Relaxed structures: Fe6Al2C

In Fe6Al2C, every Fe atom was replaced by Co or Os. Each began in the structure of Fe6Al2C, and the atoms and the lattice relaxed within its symmetry.

Fe6Al2C (P4/mmm), spin-polarized, relaxed in PBE (our DFT code):
{"group": "P4/mmm", "cell": {"a": 3.779, "c": 7.038}, "sites": [["Al", "2g", 0, 0, 0.2502], ["C", "1c", 0.5, 0.5, 0], ["Fe", "2e", 0, 0.5, 0.5], ["Fe", "2f", 0, 0.5, 0], ["Fe", "2h", 0.5, 0.5, 0.2721]]}

Co6Al2C (P4/mmm), spin-polarized, relaxed in PBE (our DFT code):
{"group": "P4/mmm", "cell": {"a": 3.707, "c": 7.025}, "sites": [["Al", "2g", 0, 0, 0.2592], ["C", "1c", 0.5, 0.5, 0], ["Co", "2e", 0, 0.5, 0.5], ["Co", "2f", 0, 0.5, 0], ["Co", "2h", 0.5, 0.5, 0.2653]]}

Os6Al2C (P4/mmm), unstable to distortion according to a learned potential, relaxed in PBE (our DFT code):
{"group": "P4/mmm", "cell": {"a": 4.038, "c": 7.579}, "sites": [["Al", "2g", 0, 0, 0.2567], ["C", "1c", 0.5, 0.5, 0], ["Os", "2e", 0, 0.5, 0.5], ["Os", "2f", 0, 0.5, 0], ["Os", "2h", 0.5, 0.5, 0.2686]]}

Os6Al2C (P4/mmm), held on the lattice of Fe6Al2C, relaxed in PBEsol (VASP):
{"group": "P4/mmm", "cell": {"a": 3.758, "c": 6.865}, "sites": [["Al", "2g", 0, 0, 0.2532], ["C", "1c", 0.5, 0.5, 0], ["Os", "2e", 0, 0.5, 0.5], ["Os", "2f", 0, 0.5, 0], ["Os", "2h", 0.5, 0.5, 0.2721]]}

Os6Al2C (P4/mmm), held on the lattice of Fe6Al2C, relaxed in PBE (our DFT code):
{"group": "P4/mmm", "cell": {"a": 3.779, "c": 7.037}, "sites": [["Al", "2g", 0, 0, 0.2534], ["C", "1c", 0.5, 0.5, 0], ["Os", "2e", 0, 0.5, 0.5], ["Os", "2f", 0, 0.5, 0], ["Os", "2h", 0.5, 0.5, 0.2698]]}
